Relaxed structures: Ba2ZnGe2O7

In Ba2ZnGe2O7, every Zn atom was replaced by Mg or Cd. Each began in the structure of Ba2ZnGe2O7, and the atoms and the lattice relaxed within its symmetry.

Ba2ZnGe2O7 (P-421m), relaxed in PBEsol (GPAW):
{"group": "P-42_1m", "cell": {"a": 8.361, "c": 5.569}, "sites": [["Ba", "4e", 0.1649, 0.3351, 0.5079], ["Ge", "4e", 0.142, 0.642, 0.0385], ["O", "2c", 0, 0.5, 0.1641], ["O", "4e", 0.138, 0.638, 0.7248], ["O", "8f", 0.0797, 0.8191, 0.1907], ["Zn", "2a", 0, 0, 0]]}

Ba2MgGe2O7 (P-421m), relaxed in PBEsol (GPAW):
{"group": "P-42_1m", "cell": {"a": 8.4, "c": 5.552}, "sites": [["Ba", "4e", 0.1649, 0.3351, 0.5092], ["Ge", "4e", 0.1415, 0.6415, 0.0428], ["Mg", "2a", 0, 0, 0], ["O", "2c", 0, 0.5, 0.1675], ["O", "4e", 0.1384, 0.6384, 0.7274], ["O", "8f", 0.079, 0.8187, 0.1906]]}

Ba2CdGe2O7 (P-421m), relaxed in PBEsol (GPAW):
{"group": "P-42_1m", "cell": {"a": 8.643, "c": 5.535}, "sites": [["Ba", "4e", 0.1653, 0.3347, 0.5066], ["Cd", "2a", 0, 0, 0], ["Ge", "4e", 0.1382, 0.6382, 0.0522], ["O", "2c", 0, 0.5, 0.1726], ["O", "4e", 0.1392, 0.6392, 0.7366], ["O", "8f", 0.0774, 0.8063, 0.2129]]}

Ba2CdGe2O7 (P-421m), held on the lattice of Ba2ZnGe2O7, relaxed in r2SCAN (VASP):
{"group": "P-42_1m", "cell": {"a": 8.373, "c": 5.574}, "sites": [["Ba", "4e", 0.1624, 0.3376, 0.5067], ["Cd", "2a", 0, 0, 0], ["Ge", "4e", 0.1413, 0.6413, 0.0556], ["O", "2c", 0, 0.5, 0.1609], ["O", "4e", 0.1451, 0.6451, 0.747], ["O", "8f", 0.0774, 0.8074, 0.2219]]}

Ba2CdGe2O7 (P-421m), held on the lattice of Ba2ZnGe2O7, relaxed in PBEsol (GPAW):
{"group": "P-42_1m", "cell": {"a": 8.362, "c": 5.568}, "sites": [["Ba", "4e", 0.1625, 0.3375, 0.5065], ["Cd", "2a", 0, 0, 0], ["Ge", "4e", 0.1418, 0.6418, 0.0537], ["O", "2c", 0, 0.5, 0.1674], ["O", "4e", 0.1435, 0.6435, 0.7411], ["O", "8f", 0.0773, 0.8098, 0.2227]]}
